Relaxed structures: LaLu2TiO6

In LaLu2TiO6, every Lu atom was replaced by Al, Fe or Bi. Each began in the structure of LaLu2TiO6, and the atoms and the lattice relaxed within its symmetry.

LaFe2TiO6 (P3m1), held on the lattice of LaLu2TiO6, spin-polarized, relaxed in PBE (VASP):
{"group": "P3m1", "cell": {"a": 3.627, "c": 11.404}, "sites": [["Fe", "1a", 0, 0, 0.2063], ["Fe", "1b", "1/3", "2/3", 0.4072], ["La", "1b", "1/3", "2/3", 0.8756], ["O", "1a", 0, 0, 0.3766], ["O", "1a", 0, 0, 0.7561], ["O", "1b", "1/3", "2/3", 0.2027], ["O", "1b", "1/3", "2/3", 0.6085], ["O", "1c", "2/3", "1/3", 0.5107], ["O", "1c", "2/3", "1/3", 0.9604], ["Ti", "1a", 0, 0, 0.5959]]}
